Relaxed structures: VPtS2Se2

In VPtS2Se2, every V atom was replaced by Ti, Nb, Ta or W. Each began in the structure of VPtS2Se2, and the atoms and the lattice relaxed within its symmetry.

VPtS2Se2 (C2/m), spin-polarized, unstable to distortion according to a learned potential, relaxed in rVV10 (our DFT code):
{"group": "C2/m", "cell": {"a": 12.493, "b": 3.55, "c": 6.241, "beta": 117.73}, "sites": [["Pt", "2a", 0, 0, 0], ["S", "4i", 0.1152, 0.5, 0.2782], ["Se", "4i", 0.1358, 0, 0.7882], ["V", "2d", 0, 0.5, 0.5]]}

VPtS2Se2 (C2/m), spin-polarized, unstable to distortion according to a learned potential, relaxed in LDA (SIESTA):
{"group": "C2/m", "cell": {"a": 12.0, "b": 3.448, "c": 6.073, "beta": 117.85}, "sites": [["Pt", "2a", 0, 0, 0], ["S", "4i", 0.1188, 0.5, 0.2818], ["Se", "4i", 0.1412, 0, 0.7904], ["V", "2d", 0, 0.5, 0.5]]}

TiPtS2Se2 (C2/m), unstable to distortion according to a learned potential, relaxed in rVV10 (our DFT code):
{"group": "C2/m", "cell": {"a": 13.121, "b": 3.6, "c": 6.081, "beta": 116.41}, "sites": [["Pt", "2a", 0, 0, 0], ["S", "4i", 0.1134, 0.5, 0.2694], ["Se", "4i", 0.1347, 0, 0.7895], ["Ti", "2d", 0, 0.5, 0.5]]}

TiPtS2Se2 (C2/m), unstable to distortion according to a learned potential, relaxed in LDA (SIESTA):
{"group": "C2/m", "cell": {"a": 12.61, "b": 3.504, "c": 5.893, "beta": 116.62}, "sites": [["Pt", "2a", 0, 0, 0], ["S", "4i", 0.1178, 0.5, 0.2721], ["Se", "4i", 0.1401, 0, 0.7923], ["Ti", "2d", 0, 0.5, 0.5]]}

NbPtS2Se2 (C2/m), unstable to distortion according to a learned potential, relaxed in LDA (SIESTA):
{"group": "C2/m", "cell": {"a": 12.491, "b": 3.523, "c": 6.092, "beta": 116.28}, "sites": [["Nb", "2d", 0, 0.5, 0.5], ["Pt", "2a", 0, 0, 0], ["S", "4i", 0.1167, 0.5, 0.2678], ["Se", "4i", 0.1424, 0, 0.7978]]}

TaPtS2Se2 (C2/m), unstable to distortion according to a learned potential, relaxed in rVV10 (our DFT code):
{"group": "C2/m", "cell": {"a": 13.079, "b": 3.632, "c": 6.235, "beta": 115.76}, "sites": [["Pt", "2a", 0, 0, 0], ["S", "4i", 0.1124, 0.5, 0.269], ["Se", "4i", 0.1351, 0, 0.7921], ["Ta", "2d", 0, 0.5, 0.5]]}

TaPtS2Se2 (C2/m), unstable to distortion according to a learned potential, relaxed in LDA (SIESTA):
{"group": "C2/m", "cell": {"a": 12.588, "b": 3.529, "c": 6.056, "beta": 116.04}, "sites": [["Pt", "2a", 0, 0, 0], ["S", "4i", 0.1157, 0.5, 0.2699], ["Se", "4i", 0.1404, 0, 0.7948], ["Ta", "2d", 0, 0.5, 0.5]]}

WPtS2Se2 (C2/m), unstable to distortion according to a learned potential, relaxed in LDA (SIESTA):
{"group": "C2/m", "cell": {"a": 11.938, "b": 3.446, "c": 6.314, "beta": 117.15}, "sites": [["Pt", "2a", 0, 0, 0], ["S", "4i", 0.1151, 0.5, 0.2781], ["Se", "4i", 0.1427, 0, 0.7944], ["W", "2d", 0, 0.5, 0.5]]}

NbPtS2Se2 (C2/m), held on the lattice of VPtS2Se2, relaxed in rVV10 (our DFT code):
{"group": "C2/m", "cell": {"a": 12.498, "b": 3.549, "c": 6.241, "beta": 117.75}, "sites": [["Nb", "2d", 0, 0.5, 0.5], ["Pt", "2a", 0, 0, 0], ["S", "4i", 0.1209, 0.5, 0.2788], ["Se", "4i", 0.1436, 0, 0.8036]]}

NbPtS2Se2 (C2/m), held on the lattice of VPtS2Se2, relaxed in LDA (SIESTA):
{"group": "C2/m", "cell": {"a": 12.003, "b": 3.448, "c": 6.074, "beta": 117.86}, "sites": [["Nb", "2d", 0, 0.5, 0.5], ["Pt", "2a", 0, 0, 0], ["S", "4i", 0.125, 0.5, 0.2799], ["Se", "4i", 0.149, 0, 0.8041]]}
